Relaxed structures: GaAlAsSb

In GaAlAsSb, every Al atom was replaced by B or In. Each began in the structure of GaAlAsSb, and the atoms and the lattice relaxed within its symmetry.

GaAlAsSb (R3m), relaxed in PBE (SIESTA):
{"group": "R3m", "cell": {"a": 4.245, "c": 20.86}, "sites": [["Al", "3a", 0, 0, 0.5051], ["As", "3a", 0, 0, 0.8744], ["Ga", "3a", 0, 0, 0.995], ["Sb", "3a", 0, 0, 0.3755]]}

GaBAsSb (R3m), unstable to distortion according to a learned potential, relaxed in PBEsol (VASP):
{"group": "R3m", "cell": {"a": 3.289, "c": 24.935}, "sites": [["As", "3a", 0, 0, 0.8644], ["B", "3a", 0, 0, 0.5047], ["Ga", "3a", 0, 0, 0.9703], ["Sb", "3a", 0, 0, 0.4107]]}

GaBAsSb (R3m), unstable to distortion according to a learned potential, relaxed in PBE (SIESTA):
{"group": "R3m", "cell": {"a": 3.358, "c": 25.717}, "sites": [["As", "3a", 0, 0, 0.8638], ["B", "3a", 0, 0, 0.5044], ["Ga", "3a", 0, 0, 0.9697], ["Sb", "3a", 0, 0, 0.4121]]}

GaInAsSb (R3m), relaxed in PBE (SIESTA):
{"group": "R3m", "cell": {"a": 4.411, "c": 21.583}, "sites": [["As", "3a", 0, 0, 0.1207], ["Ga", "3a", 0, 0, 0.0043], ["In", "3a", 0, 0, 0.4958], ["Sb", "3a", 0, 0, 0.6292]]}
